Relaxed structures: In2AlAsSb2

One point defect at a time was put into strained In2AlAsSb2: In vacancy (next to 1 As and 3 Sb); As-on-In antisite (next to 1 As and 3 Sb); H interstitial. The perfect cell has 24 atoms. Its lattice was held, and the atoms relaxed.

A neutral In vacancy (next to 1 As and 3 Sb) in In2AlAsSb2 (P3m1), under +2% of biaxial strain in the (0001) plane (on the ordered crystal's own axes), 24-atom cell, relaxed in PBEsol (VASP):
{"group": "P3m1", "cell": {"a": 9.032, "c": 10.714}, "sites": [["Al", "1c", "2/3", "1/3", 0.9942], ["Al", "3d", 0.1643, 0.3286, 0.008], ["As", "1a", 0, 0, 0.5482], ["As", "3d", 0.5003, 0.0005, 0.5848], ["In", "1b", "1/3", "2/3", 0.6622], ["In", "3d", 0.0121, 0.5061, 0.3349], ["In", "3d", 0.32, 0.16, 0.6493], ["Sb", "1b", "1/3", "2/3", 0.935], ["Sb", "1c", "2/3", "1/3", 0.2467], ["Sb", "3d", 0.1405, 0.281, 0.2605], ["Sb", "3d", 0.33, 0.165, 0.9204]]}

A neutral As-on-In antisite (next to 1 As and 3 Sb) in In2AlAsSb2 (P3m1), under +2% of biaxial strain in the (0001) plane (on the ordered crystal's own axes), 24-atom cell, relaxed in PBEsol (VASP):
{"group": "P3m1", "cell": {"a": 9.032, "c": 10.714}, "sites": [["Al", "1c", "2/3", "1/3", 0.9954], ["Al", "3d", 0.1657, 0.3313, 0.9977], ["As", "1a", 0, 0, 0.3407], ["As", "1a", 0, 0, 0.5832], ["As", "3d", 0.0008, 0.5004, 0.5868], ["In", "1b", "1/3", "2/3", 0.6603], ["In", "3d", 0.3341, 0.1671, 0.6554], ["In", "3d", 0.501, 0.002, 0.3412], ["Sb", "1b", "1/3", "2/3", 0.9264], ["Sb", "1c", "2/3", "1/3", 0.2443], ["Sb", "3d", 0.1659, 0.3319, 0.2475], ["Sb", "3d", 0.3329, 0.1664, 0.9212]]}

A neutral H interstitial in In2AlAsSb2 (P3m1), under +2% of biaxial strain in the (0001) plane (on the ordered crystal's own axes), 24-atom cell, relaxed in PBEsol (VASP):
25
Lattice="-9.0316 0 0 4.5158 7.8216 0 0 0 -10.714" pbc="T T T"
Al -2.313 3.902 -10.668
Al 2.229 3.894 -10.694
Al 4.481 7.778 -10.668
Al -0.046 7.795 -10.639
Sb -0.04 2.584 -9.953
Sb -4.562 2.585 -9.889
Sb -2.299 6.494 -9.88
Sb 2.216 6.489 -9.889
In 0.467 2.877 -7.205
In -4.638 2.63 -7.071
In 2.216 6.4 -7.071
In -2.323 6.48 -7.064
H -1.36 1.822 -6.685
As -4.562 5.188 -6.261
As -6.762 1.229 -6.226
As -0.059 5.262 -6.226
As -2.639 1.083 -6.134
In -6.814 1.293 -3.592
In -4.547 5.196 -3.636
In -0.029 5.185 -3.592
In -2.318 1.269 -3.512
Sb -2.302 3.897 -2.614
Sb 2.238 3.899 -2.63
Sb -0.069 7.782 -2.576
Sb 4.482 7.791 -2.614
